Relaxed structures: RuCoNiSi6

In RuCoNiSi6, every Ru atom was replaced by V, Ir or Pt. Each began in the structure of RuCoNiSi6, and the atoms and the lattice relaxed within its symmetry.

VCoNiSi6 (I4mm), relaxed in PBE (VASP):
{"group": "I4mm", "cell": {"a": 3.623, "c": 18.843}, "sites": [["Co", "2a", 0, 0, 0.6592], ["Ni", "2a", 0, 0, 0.0071], ["Si", "4b", 0, 0.5, 0.0856], ["Si", "4b", 0, 0.5, 0.2368], ["Si", "4b", 0, 0.5, 0.4278], ["V", "2a", 0, 0, 0.3334]]}
